Monoclinic Sr6In2GaSi3 from first principles

This crystal was built from Sr2InSi (Amm2) by replacing 33.3% of the In by Ga in an ordered pattern.

We optimised the atoms and lattice with plane-wave r2SCAN, keeping the symmetry. For comparison we relaxed it with the hybrid HSE06 and PBEsol.

Computing times, on virtual CPUs of a shared Intel Xeon server
Method | k-points | One run
r2SCAN | 5×4×4 | 3.5 min on 2 CPUs
PBEsol | 5×4×4 | 3.7 min on 1 CPU
r2SCAN+SOC | 5×4×4 | 3.1 min on 6 CPUs
HSE06 | 5×4×4 | 3.4 min on 8 CPUs
One run is the wall time to compute the 12-atom cell from scratch, at fixed geometry with those k-points, plus any analysis of its bands, orbitals and charges, which differs between methods.

HSE06 tends to make a metal's bands too wide and its moments too large, so a GGA is often nearer to measurement. The density of states is a broadened average over interpolated bands, and can be 20% or more from the value at the Fermi level itself.

Formation energy (eV/atom): r2SCAN gives −0.536, HSE06 gives −0.456, PBEsol gives −0.458
Volume per atom (Å³): r2SCAN gives 31.20, HSE06 gives 31.31, PBEsol gives 30.11
Bulk modulus (GPa): PBEsol gives 38
Density of states within 0.4 eV of E_F (states/eV per atom): r2SCAN gives 0.39, HSE06 gives 0.31, PBEsol gives 0.47
Shear modulus (GPa): PBEsol gives 27
Debye temperature from elasticity (K): PBEsol gives 269

It has no band gap in r2SCAN. It has none in HSE06 either.

At 0 K, r2SCAN finds no imaginary vibration at the zone centre. Its r2SCAN energy of mixing from Sr2InSi and Sr2GaSi in the Amm2 structure is +3 meV/atom.

Monoclinic, C2 (No. 5), with a = 9.957 Å, b = 11.940 Å, c = 6.481 Å, β = 103.6°
Si 4c (0.338, 0.9282, 0.160), 2b (0, 0.9355, 1/2)
Sr 2a (0, 0.0026, 0), 4c (0.164, 0.4990, 0.334), 4c (0.327, 0.2188, 0.163), 2b (0, 0.2206, 1/2)
Ga 2a (0, 0.3027, 0)
In 4c (0.164, 0.7962, 0.331)